Relaxed structures: TaTiV2O8

Biaxial strain was applied to TaTiV2O8 in the (001) plane. Positive strain is tensile. Indices refer to the conventional cell of the ordered crystal (Cm). The atoms and the rest of the lattice relaxed, so that the only stress is the imposed one.

TaTiV2O8 (Cm), -1% biaxial strain in the (001) plane, spin-polarized, relaxed in PBEsol:
{"group": "Cm", "cell": {"a": 12.202, "b": 3.751, "c": 6.499, "beta": 107.33}, "sites": [["O", "2a", 0.0568, 0, 0.3673], ["O", "2a", 0.1381, 0, 0.0133], ["O", "2a", 0.1389, 0.5, 0.7016], ["O", "2a", 0.2353, 0.5, 0.3516], ["O", "2a", 0.2634, 0, 0.6493], ["O", "2a", 0.3613, 0, 0.2941], ["O", "2a", 0.3618, 0.5, 0.983], ["O", "2a", 0.441, 0.5, 0.6329], ["Ta", "2a", 0.1012, 0, 0.7161], ["Ti", "2a", 0.3965, 0.5, 0.2791], ["V", "2a", 0.2021, 0, 0.3064], ["V", "2a", 0.3035, 0.5, 0.7053]]}

TaTiV2O8 (Cm), -2% biaxial strain in the (001) plane, spin-polarized, relaxed in PBEsol:
{"group": "Cm", "cell": {"a": 12.078, "b": 3.713, "c": 6.554, "beta": 107.17}, "sites": [["O", "2a", 0.0574, 0, 0.3711], ["O", "2a", 0.1358, 0, 0.0132], ["O", "2a", 0.1397, 0.5, 0.7028], ["O", "2a", 0.2352, 0.5, 0.3505], ["O", "2a", 0.2636, 0, 0.6491], ["O", "2a", 0.3615, 0, 0.2906], ["O", "2a", 0.3635, 0.5, 0.9826], ["O", "2a", 0.44, 0.5, 0.6278], ["Ta", "2a", 0.1013, 0, 0.7198], ["Ti", "2a", 0.3966, 0.5, 0.2777], ["V", "2a", 0.2004, 0, 0.3054], ["V", "2a", 0.3052, 0.5, 0.7093]]}

TaTiV2O8 (Cm), -3% biaxial strain in the (001) plane, spin-polarized, relaxed in PBEsol:
{"group": "Cm", "cell": {"a": 11.955, "b": 3.675, "c": 6.618, "beta": 107.08}, "sites": [["O", "2a", 0.0581, 0, 0.3766], ["O", "2a", 0.1334, 0, 0.0129], ["O", "2a", 0.1408, 0.5, 0.7046], ["O", "2a", 0.2345, 0.5, 0.3477], ["O", "2a", 0.264, 0, 0.649], ["O", "2a", 0.3614, 0, 0.287], ["O", "2a", 0.3656, 0.5, 0.9831], ["O", "2a", 0.4387, 0.5, 0.6225], ["Ta", "2a", 0.1011, 0, 0.723], ["Ti", "2a", 0.3967, 0.5, 0.2763], ["V", "2a", 0.1986, 0, 0.3034], ["V", "2a", 0.3071, 0.5, 0.714]]}

TaTiV2O8 (Cm), -3% biaxial strain in the (001) plane, other dimensions held, spin-polarized, relaxed in PBEsol:
{"group": "Cm", "cell": {"a": 11.955, "b": 3.675, "c": 6.434, "beta": 106.99}, "sites": [["O", "2a", 0.0583, 0, 0.3702], ["O", "2a", 0.1342, 0, 0.0163], ["O", "2a", 0.1386, 0.5, 0.7024], ["O", "2a", 0.2335, 0.5, 0.3496], ["O", "2a", 0.265, 0, 0.6506], ["O", "2a", 0.3628, 0, 0.2926], ["O", "2a", 0.3656, 0.5, 0.9825], ["O", "2a", 0.4389, 0.5, 0.6264], ["Ta", "2a", 0.1003, 0, 0.7195], ["Ti", "2a", 0.3973, 0.5, 0.2769], ["V", "2a", 0.2018, 0, 0.3076], ["V", "2a", 0.3037, 0.5, 0.7054]]}
